Crystal record: CsCr3F10 (Fm-3m)

The starting structure is that of RbSm3F10 (Fm-3m), with Sm replaced by Cr, and Rb replaced by Cs.

Method
VASP relaxed the atoms and the lattice in PBE+U, with PBE PAW potentials (F, Cr_pv, Cs_sv), a 520 eV cutoff, Gaussian smearing of 0.05 eV, U = 3.7 eV on Cr d and 4×4×4 k-points along the computed cell's own vectors. r2SCAN was run once at that geometry, with no U, from the same starting spins. Its potential for Cr has the 3p shell in the core. The spins are collinear and spin–orbit coupling is left out, so no moment has an orbital part. An atom's moment is the part within a sphere round it, so the atoms' moments needn't add up to the cell's. In a test, such moments on V to Ni lay typically 0.2 to 0.4 μB from measured ordered moments. In a test, a search of spin orders like the one below ended with antiparallel spins for three in four known antiferromagnets, and with parallel ones for seven in eight ferromagnets.

Computing times, on virtual CPUs of a shared Intel Xeon server
Method | k-points | Work | Runs | Total CPU time
PBE+U (VASP) | 4×4×4 | 1 cell of 28 atoms, relaxed | 5 | 4.3 h
r2SCAN (VASP) | 4×4×4 | 1 cell of 28 atoms, fixed geometry | 1 | 87 min
A total includes any relaxation, mostly from another method's geometry, and further runs for band edges, spin states, other properties or references, whose cells and meshes can differ.

A machine-learned potential finds that the relaxed structure, once disturbed, distorts and gains about 271 meV per atom or more. The PBE+U formation energy is against the pure elements, each relaxed by the same method but with no U on Cr. It includes the fitted corrections of Wang et al. (2021) that the Materials Project uses: −0.462 eV for each F and −1.999 eV for each Cr. In a test on known compounds, such values lay typically 0.05 eV per atom from measured enthalpies, and over 0.18 in one case of ten. It doesn't show whether the crystal is stable against other compounds.

Results
Net spin moment of the 28-atom cell: PBE+U gives 18.00 μB, r2SCAN gives 17.99 μB
Formation energy: PBE+U gives −2.607 eV/atom
Volume: PBE+U gives 11.91 Å³ per atom

In PBE+U the state given has parallel spins, and a gap at the computed k-points. Its spins started with sizes of 4 μB on Cr. The crystal was first relaxed from a start with parallel spins, and two other patterns of signs were then tried at that geometry. The first state is the one given. The nearest other had antiparallel spins that don't cancel, with a net moment of 12.00 μB for this cell, and lay 12 meV per atom of Cr above it. An order that wasn't tried may lie lower. The relaxation kept the symmetry of the atoms and their starting spins. Any distortions of under 0.02 Å were then averaged out.

Structure
The crystal is cubic (Fm-3m). Its 28-atom cell in extended XYZ format, in Å:
28
Lattice="0 5.5037 5.5037 5.5037 0 5.5037 5.5037 5.5037 0" pbc="T T T"
F 5.504 7.279 7.279
F 5.504 3.728 3.728
F 5.504 3.728 7.279
F 5.504 7.279 3.728
F 7.279 5.504 7.279
F 7.279 5.504 3.728
F 3.728 5.504 3.728
F 3.728 5.504 7.279
F 7.279 7.279 5.504
F 3.728 3.728 5.504
F 7.279 3.728 5.504
F 3.728 7.279 5.504
F 1.175 1.175 1.175
F 9.832 9.832 9.832
F 4.329 4.329 1.175
F 4.329 1.175 4.329
F 6.679 6.679 9.832
F 6.679 9.832 6.679
F 1.175 4.329 4.329
F 9.832 6.679 6.679
Cr 2.632 5.504 5.504
Cr 8.376 5.504 5.504
Cr 5.504 2.632 5.504
Cr 5.504 8.376 5.504
Cr 5.504 5.504 2.632
Cr 5.504 5.504 8.376
Cs 2.752 2.752 2.752
Cs 8.256 8.256 8.256

Spin moments in μB, in the same order of atoms:
PBE+U: −0.01 −0.01 −0.01 −0.01 −0.01 −0.01 −0.01 −0.01 −0.01 −0.01 −0.01 −0.01 −0.03 −0.03 −0.03 −0.03 −0.03 −0.03 −0.03 −0.03 3.00 3.00 3.00 3.00 3.00 3.00 0.00 0.00
r2SCAN: −0.05 −0.05 −0.05 −0.05 −0.05 −0.05 −0.05 −0.05 −0.05 −0.05 −0.05 −0.05 −0.02 −0.02 −0.02 −0.02 −0.02 −0.02 −0.02 −0.02 3.06 3.06 3.06 3.06 3.06 3.06 0.00 0.00